NaAgMnH6 (F-43m)

This crystal was built from K2MnH6 (Fm-3m) by replacing 50% of the K by Na in an ordered pattern, then replacing K by Ag.

PBEsol: plane-wave DFT (VASP), gave the structure
HSE06: hybrid DFT (VASP), at the PBEsol geometry
MACE-MPA-0: machine-learned potential, relaxed for itself

Computing times, on virtual CPUs of a shared Intel Xeon server
Method | k-points | One run
PBEsol (VASP) | 5×5×5 | not given
rSCAN (GPAW) | 5×5×5 | 2.6 min on 2 CPUs
TASK (VASP) | 5×5×5 | not given
HSE06 (VASP) | 3×3×3 | not given
RPA@r2SCAN (VASP) | n/a | not given
MACE-MPA-0 | n/a | under 1 s on 1 CPU
PBEsol+DMFT (w2dynamics) | 12×12×12 | not given
One run is the wall time to compute the 9-atom cell from scratch, at fixed geometry with those k-points, plus any analysis of its bands, orbitals and charges, which differs between methods. The RPA's time for a cell covers about twenty starts of its program, on the primitive cell and several k-meshes, which count as one run. DMFT's k-points and times are for primitive cells, which can have fewer atoms, and one run covers its bands and all the iterations of its loop.

A machine-learned potential finds that this structure, once disturbed, distorts and gains at least 70 meV per atom. The formation energy's elemental references include antiferromagnetic fcc Mn. Bulk NaAgMnH6 was computed with parallel spins. At its relaxed geometry under PBEsol, the lower of two antiparallel starts ends within 15 meV per magnetic atom, so the true order is left open.

The crystal is cubic (F-43m). Its primitive cell in fractional coordinates:
a, b, c = 4.809, 4.809, 4.809 Å; α, β, γ = 60°, 60°, 60°
H 0.7595 0.2405 0.2405
H 0.2405 0.7595 0.7595
H 0.2405 0.7595 0.2405
H 0.7595 0.2405 0.7595
H 0.2405 0.2405 0.7595
H 0.7595 0.7595 0.2405
Na 0.25 0.25 0.25
Ag 0.75 0.75 0.75
Mn 0 0 0

Mn has 6 H at 1.64 Å.

Property | Method and value
Band gap (eV) | PBEsol gives 0.34, HSE06 gives 2.25
Formation energy (eV/atom) | PBEsol gives 0.134, MACE-MPA-0 gives 0.098
Spin moment per atom (μB) | PBEsol gives 0.33, HSE06 gives 0.33
Volume per atom (Å³) | PBEsol gives 8.74, MACE-MPA-0 gives 9.63
Harmonic-mean hole mass (m_e) | PBEsol gives 0.55

In PBEsol the valence edge is mainly H s and Ag d; the conduction edge is mainly Mn d. Dynamical mean-field theory (PBEsol+DMFT in w2dynamics; U = 6 eV and J = 0.76 eV on Mn d) describes the paramagnet at 600 K. Such results depend on U and J, and a gap is typically 0.6 eV off. The paramagnet is an insulator, whose states are 2% Mn d just below the gap and 87% just above. It has a gap of about 1.3 eV and unscreened d moments of up to 3.2 μB.

At 0 K, PBEsol finds it unstable, with imaginary vibration at the zone centre (down to 559i cm⁻¹). In PBEsol it is unstable against its elements. The RPA's numerical error is about 5 meV per atom in a crystal with a clear gap and 15 in one without (40 in a magnetic metal), or at times three times that, so it doesn't resolve smaller differences. Its formation energies count from magnetic elements whose own energies can be 0.1 to 0.2 eV per atom off. In RPA@r2SCAN (VASP), at the PBEsol geometry and so with some strain energy, this crystal's formation energy from the elements is 0.171 eV/atom.